Computed properties of Zn7Al (I4/mmm)

The starting structure is a calculated one from the Alexandria database (agm005547829).

Structure relaxed by r2SCAN in our DFT code. Relaxed separately: PBEsol (our DFT code), the machine-learned potential PET-MAD-S 1.6 and r2SCAN+D3(BJ) (our DFT code).

Computing times, on virtual CPUs of a shared AMD EPYC server
Method | k-points | One run
r2SCAN (our DFT code) | 9×9×9 | 47 s on 1 CPU
r2SCAN (VASP) | 9×9×9 | not given
PBEsol (our DFT code) | 9×9×9 | 29 s on 1 CPU
r2SCAN+D3(BJ) (our DFT code) | 9×9×9 | 29 s on 1 CPU
HSE06 (our DFT code) | 9×9×9 | 68 s on 12 CPUs
HISS (our DFT code) | 9×9×9 | 56 s on 12 CPUs
PET-MAD-S 1.6 | n/a | under 1 s on 1 CPU
One run is the wall time to compute the 8-atom cell from scratch, at fixed geometry with those k-points, plus any analysis of its bands, orbitals and charges, which differs between methods.

The density of states is a broadened average over interpolated bands, and can be 20% or more from the value at the Fermi level itself.

The crystal is tetragonal (I4/mmm). Its primitive cell in extended XYZ format, in Å:
8
Lattice="0 -3.8786 0 -3.8786 0 0 1.9393 -1.9393 -7.7547" pbc="T T T"
Al -1.939 -1.939 0
Zn 0 0 0
Zn -1.939 -1.939 -3.874
Zn 0 -3.879 -3.881
Zn -1.939 -3.879 -5.796
Zn 0 -1.939 -1.959
Zn 0 -1.939 -5.796
Zn -1.939 -3.879 -1.959

Formation energy (eV/atom): r2SCAN gives 0.041, PBEsol gives 0.029, PET-MAD-S 1.6 gives 0.018, r2SCAN+D3(BJ) gives 0.039
Volume per atom (Å³): r2SCAN gives 14.58, PBEsol gives 14.45, PET-MAD-S 1.6 gives 14.55, r2SCAN+D3(BJ) gives 14.23
Bulk modulus (GPa): PET-MAD-S 1.6 gives 72
Density of states at E_F (states/eV per atom): r2SCAN gives 0.28, PBEsol gives 0.30, r2SCAN+D3(BJ) gives 0.27
Highest phonon at Γ (cm⁻¹): PBEsol gives 236, PET-MAD-S 1.6 gives 237

It has no band gap in r2SCAN, and the states at the Fermi level are mainly Zn p and Zn s. It has none in HSE06 or HISS either.

At 0 K, PET-MAD-S 1.6 finds no imaginary vibration in a supercell of 32 atoms. In r2SCAN it is unstable against its elements.